Relaxed structures: USiSe

The amount of Bi in USiSe was varied, by putting it in place of one Se atom in cells of 30 and 12 atoms. In each cell the atoms and the lattice relaxed.

Bi substituting for Se in USiSe (I4/mmm), 10% Bi, spin-polarized, relaxed in PBEsol:
{"group": "I4", "cell": {"a": 8.682, "c": 15.888}, "sites": [["Bi", "2a", 0, 0, 0.0731], ["Se", "2a", 0, 0, 0.7206], ["Se", "8c", 0.0988, 0.7001, 0.2193], ["Se", "8c", 0.1069, 0.7029, 0.5816], ["Si", "4b", 0, 0.5, 0.3978], ["Si", "8c", 0.098, 0.1982, 0.3998], ["Si", "8c", 0.1008, 0.2009, 0.9017], ["U", "2a", 0, 0, 0.2693], ["U", "2a", 0, 0, 0.5353], ["U", "8c", 0.1004, 0.7016, 0.7668], ["U", "8c", 0.1024, 0.6839, 0.0323]]}

Bi substituting for Se in USiSe (I4/mmm), 25% Bi, spin-polarized, relaxed in PBEsol:
12
Lattice="3.9165 3.9165 0 -3.9129 3.9129 0 1.9564 -1.9564 8.102" pbc="T T T"
U 0.002 3.915 2.038
U 0 0 2.092
Se -1.956 1.956 2.9
Bi 1.958 1.958 3.013
Se 0 0 5.187
Se 0.002 3.915 5.174
U -1.956 1.956 5.93
U 1.958 1.958 6.088
Si 1.962 -0.045 8.099
Si -0.045 1.962 8.099
Si 3.962 1.955 8.099
Si 1.955 3.962 8.099
